Relaxed structures: Co2NiAl

The amount of Ru in Co2NiAl was varied, by putting it in place of one Co atom (next to 9 Co and 3 Ni) in cells of 32 and 8 atoms. In each cell the atoms and the lattice relaxed.

Ru substituting for Co (next to 9 Co and 3 Ni) in Co2NiAl (R3m), 6.25% Ru, spin-polarized, relaxed in PBEsol:
{"group": "R3m", "cell": {"a": 5.137, "c": 47.303}, "sites": [["Al", "3a", 0, 0, 0.0002], ["Al", "3a", 0, 0, 0.8757], ["Al", "9b", 0.1668, 0.3337, 0.3333], ["Al", "9b", 0.1669, 0.3338, 0.2084], ["Co", "3a", 0, 0, 0.375], ["Co", "3a", 0, 0, 0.6249], ["Co", "3a", 0, 0, 0.7501], ["Co", "9b", 0, 0.5, 0.3756], ["Co", "9b", 0.1667, 0.3335, 0.958], ["Co", "9b", 0.167, 0.334, 0.4578], ["Co", "9b", 0.1709, 0.3419, 0.0826], ["Ni", "3a", 0, 0, 0.2498], ["Ni", "3a", 0, 0, 0.5003], ["Ni", "9b", 0.001, 0.5005, 0.25], ["Ni", "9b", 0.0028, 0.5014, 0.5008], ["Ru", "3a", 0, 0, 0.1245]]}

Ru substituting for Co (next to 9 Co and 3 Ni) in Co2NiAl (R3m), 6.25% Ru, spin-polarized, relaxed in r2SCAN (doubtful):
{"group": "R3m", "cell": {"a": 5.167, "c": 48.06}, "sites": [["Al", "3a", 0, 0, 0.8757], ["Al", "3a", 0, 0, 0.9998], ["Al", "9b", 0.1667, 0.3335, 0.333], ["Al", "9b", 0.1669, 0.3338, 0.2085], ["Co", "3a", 0, 0, 0.3752], ["Co", "3a", 0, 0, 0.624], ["Co", "3a", 0, 0, 0.7505], ["Co", "9b", 0.0003, 0.5001, 0.3756], ["Co", "9b", 0.1669, 0.3337, 0.9572], ["Co", "9b", 0.1671, 0.3341, 0.4586], ["Co", "9b", 0.1695, 0.339, 0.0829], ["Ni", "3a", 0, 0, 0.2493], ["Ni", "3a", 0, 0, 0.5004], ["Ni", "9b", 0.001, 0.5005, 0.2496], ["Ni", "9b", 0.0033, 0.5016, 0.5013], ["Ru", "3a", 0, 0, 0.1253]]}

Ru substituting for Co (next to 9 Co and 3 Ni) in Co2NiAl (R3m), 25% Ru, spin-polarized, relaxed in PBEsol:
8
Lattice="1.297 2.2464 0 -1.297 2.2464 0 0 -1.4976 15.8535" pbc="T T T"
Al 0 0 0.02
Co 0 1.498 1.987
Ni 0 2.995 3.94
Al 0 0 5.882
Ni 0 1.498 7.834
Ru 0 2.995 9.936
Co 0 0 11.991
Co 0 1.498 13.896

Ru substituting for Co (next to 9 Co and 3 Ni) in Co2NiAl (R3m), 25% Ru, spin-polarized, relaxed in r2SCAN (doubtful):
8
Lattice="1.3057 2.2615 0 -1.3057 2.2615 0 0 -1.5077 16.1093" pbc="T T T"
Al 0 0 0.038
Co 0 1.508 2.078
Ni 0 3.015 4.035
Al 0 0 5.986
Ni 0 1.508 7.937
Ru 0 3.015 10.047
Co 0 0 12.145
Co 0 1.508 14.117
